Relaxed structures: MnAsS4

Sheets with different numbers of (100) layers were taken from layered MnAsS4, stacked as in the bulk. Indices refer to the conventional cell of the ordered crystal (C2/m). Each sheet stands free in vacuum, and its atoms and in-plane lattice relaxed.

MnAsS4 (C2/m), spin-polarized, relaxed in rVV10:
{"group": "C2/m", "cell": {"a": 11.473, "b": 3.451, "c": 6.046, "beta": 100.01}, "sites": [["As", "2d", 0, 0.5, 0.5], ["Mn", "2a", 0, 0, 0], ["S", "4i", 0.1159, 0.5, 0.8819], ["S", "4i", 0.1217, 0, 0.351]]}

A sheet of MnAsS4 (C2/m), 1 layer, spin-polarized, relaxed in r2SCAN+rVV10:
6
Lattice="5.9276 0 0 0 3.3837 0 0 0 15.7492" pbc="T T F"
S 1.867 0 6.511
S 4.987 1.692 6.565
Mn 0 0 7.875
As 2.964 1.692 7.875
S 4.06 0 9.238
S 0.94 1.692 9.185

A sheet of MnAsS4 (C2/m), 1 layer, spin-polarized, relaxed in rVV10:
6
Lattice="6.0267 0 0 0 3.4393 0 0 0 15.7492" pbc="T T F"
S 1.877 0 6.499
S 5.08 1.72 6.564
Mn 0 0 7.875
As 3.013 1.72 7.875
S 0.947 1.72 9.186
S 4.149 0 9.25

A sheet of MnAsS4 (C2/m), 2 layers, spin-polarized, relaxed in r2SCAN+rVV10:
12
Lattice="5.9344 0 0 0 3.3855 0 0 0 21.3979" pbc="T T F"
S 1.871 0 6.452
S 4.996 1.693 6.505
Mn 0.002 0 7.817
As 2.971 1.693 7.812
S 0.943 1.693 9.124
S 4.069 0 9.179
S 2.841 1.693 12.219
S 0.033 0 12.273
As 3.939 0 13.586
Mn 0.973 1.693 13.581
S 1.914 0 14.893
S 5.039 1.693 14.946

A sheet of MnAsS4 (C2/m), 2 layers, spin-polarized, relaxed in rVV10:
12
Lattice="6.0346 0 0 0 3.445 0 0 0 21.3979" pbc="T T F"
S 1.887 0 6.491
S 5.096 1.722 6.554
Mn 0.007 0 7.87
As 3.027 1.722 7.86
S 4.165 0 9.241
S 0.953 1.722 9.175
S 0.039 0 12.223
S 2.861 1.722 12.157
As 3.999 0 13.538
Mn 0.985 1.722 13.528
S 1.93 0 14.844
S 5.139 1.722 14.907
